Relaxed structures: CdZn3SeTe3

In CdZn3SeTe3 at 3 GPa, every Cd atom was replaced by Mg or Hg. Each began in the structure of CdZn3SeTe3, and the atoms and the lattice relaxed at 3 GPa within its symmetry.

CdZn3SeTe3 (P3m1), at 3 GPa, relaxed in r2SCAN (our DFT code):
{"group": "P3m1", "cell": {"a": 4.223, "c": 14.061}, "sites": [["Cd", "1a", 0, 0, 0.2661], ["Se", "1a", 0, 0, 0.4507], ["Te", "1a", 0, 0, 0.9318], ["Te", "1c", "2/3", "1/3", 0.179], ["Te", "1c", "2/3", "1/3", 0.6832], ["Zn", "1a", 0, 0, 0.7469], ["Zn", "1c", "2/3", "1/3", 0.4974], ["Zn", "1c", "2/3", "1/3", 0.9949]]}

MgZn3SeTe3 (P3m1), at 3 GPa, relaxed in r2SCAN (our DFT code):
{"group": "P3m1", "cell": {"a": 4.208, "c": 13.938}, "sites": [["Mg", "1a", 0, 0, 0.2647], ["Se", "1a", 0, 0, 0.4462], ["Te", "1a", 0, 0, 0.9333], ["Te", "1c", "2/3", "1/3", 0.1838], ["Te", "1c", "2/3", "1/3", 0.682], ["Zn", "1a", 0, 0, 0.747], ["Zn", "1c", "2/3", "1/3", 0.495], ["Zn", "1c", "2/3", "1/3", 0.998]]}

MgZn3SeTe3 (P3m1), at 3 GPa, relaxed in PBEsol (GPAW):
{"group": "P3m1", "cell": {"a": 4.171, "c": 13.857}, "sites": [["Mg", "1a", 0, 0, 0.2654], ["Se", "1a", 0, 0, 0.4476], ["Te", "1a", 0, 0, 0.9328], ["Te", "1c", "2/3", "1/3", 0.1822], ["Te", "1c", "2/3", "1/3", 0.6823], ["Zn", "1a", 0, 0, 0.747], ["Zn", "1c", "2/3", "1/3", 0.4956], ["Zn", "1c", "2/3", "1/3", 0.9971]]}

HgZn3SeTe3 (P3m1), at 3 GPa, relaxed in r2SCAN (our DFT code):
{"group": "P3m1", "cell": {"a": 4.226, "c": 14.079}, "sites": [["Hg", "1a", 0, 0, 0.267], ["Se", "1a", 0, 0, 0.4518], ["Te", "1a", 0, 0, 0.9314], ["Te", "1c", "2/3", "1/3", 0.1781], ["Te", "1c", "2/3", "1/3", 0.6832], ["Zn", "1a", 0, 0, 0.7468], ["Zn", "1c", "2/3", "1/3", 0.4974], ["Zn", "1c", "2/3", "1/3", 0.9942]]}

HgZn3SeTe3 (P3m1), at 3 GPa, relaxed in PBEsol (GPAW):
{"group": "P3m1", "cell": {"a": 4.193, "c": 13.962}, "sites": [["Hg", "1a", 0, 0, 0.267], ["Se", "1a", 0, 0, 0.4523], ["Te", "1a", 0, 0, 0.9314], ["Te", "1c", "2/3", "1/3", 0.1778], ["Te", "1c", "2/3", "1/3", 0.6834], ["Zn", "1a", 0, 0, 0.7467], ["Zn", "1c", "2/3", "1/3", 0.4975], ["Zn", "1c", "2/3", "1/3", 0.9939]]}
